Relaxed structures: WIrCo2

Superlattices of WIrCo2 and MoIrCo2 were built with (100) interfaces. Each has n planes of W and then n of Mo, and n was varied. Indices refer to the conventional cell of the ordered crystal (Amm2). On the hexagonal axes of the simpler crystal in which Co and Ir aren't told apart, (100) is of the type {0001}. Each stands free: its atoms and lattice relaxed, so the two kinds of layer share one in-plane lattice. The two pure crystals are given unstrained, in the same structure.

WIrCo2 (Amm2), spin-polarized, relaxed in PBEsol (VASP):
{"group": "Amm2", "cell": {"a": 4.148, "b": 5.268, "c": 9.073}, "sites": [["Co", "2a", 0, 0, 0.4931], ["Co", "2b", 0.5, 0, 0.163], ["Co", "4d", 0, 0.2451, 0.2393], ["Ir", "4e", 0.5, 0.2431, 0.406], ["W", "2a", 0, 0, 0.0007], ["W", "2b", 0.5, 0, 0.6601]]}

MoWIr2Co4 (Amm2), 1 + 1 superlattice, spin-polarized, relaxed in r2SCAN (VASP):
{"group": "Amm2", "cell": {"a": 4.222, "b": 5.295, "c": 9.097}, "sites": [["Co", "2a", 0, 0, 0.4929], ["Co", "2b", 0.5, 0, 0.1619], ["Co", "4d", 0, 0.2439, 0.239], ["Ir", "4e", 0.5, 0.2458, 0.4078], ["Mo", "2a", 0, 0, 0.999], ["W", "2b", 0.5, 0, 0.66]]}

MoWIr2Co4 (Amm2), 1 + 1 superlattice, spin-polarized, relaxed in PBEsol (VASP):
{"group": "Amm2", "cell": {"a": 4.14, "b": 5.264, "c": 9.065}, "sites": [["Co", "2a", 0, 0, 0.4924], ["Co", "2b", 0.5, 0, 0.1626], ["Co", "4d", 0, 0.2442, 0.2395], ["Ir", "4e", 0.5, 0.2438, 0.4063], ["Mo", "2a", 0, 0, 0.001], ["W", "2b", 0.5, 0, 0.6599]]}

MoWIr2Co4 (Cm), 2 + 2 superlattice, spin-polarized, relaxed in PBEsol (VASP):
{"group": "Cm", "cell": {"a": 9.061, "b": 5.266, "c": 8.283, "beta": 90.0}, "sites": [["Co", "2a", 0.1629, 0, 0.75], ["Co", "2a", 0.1633, 0, 0.25], ["Co", "2a", 0.4929, 0, 0.0002], ["Co", "2a", 0.4931, 0, 0.4998], ["Co", "4b", 0.2392, 0.2447, 0], ["Co", "4b", 0.2394, 0.2452, 0.5], ["Ir", "4b", 0.4059, 0.2429, 0.2497], ["Ir", "4b", 0.4062, 0.2434, 0.7502], ["Mo", "2a", 0.0006, 0, 0.0006], ["Mo", "2a", 0.16, 0.5, 0.2495], ["W", "2a", 0.0007, 0, 0.4994], ["W", "2a", 0.16, 0.5, 0.7505]]}

MoIrCo2 (Amm2), spin-polarized, relaxed in PBEsol (VASP):
{"group": "Amm2", "cell": {"a": 4.136, "b": 5.262, "c": 9.047}, "sites": [["Co", "2a", 0, 0, 0.4929], ["Co", "2b", 0.5, 0, 0.1631], ["Co", "4d", 0, 0.2447, 0.2393], ["Ir", "4e", 0.5, 0.2432, 0.4062], ["Mo", "2a", 0, 0, 0.0006], ["Mo", "2b", 0.5, 0, 0.66]]}
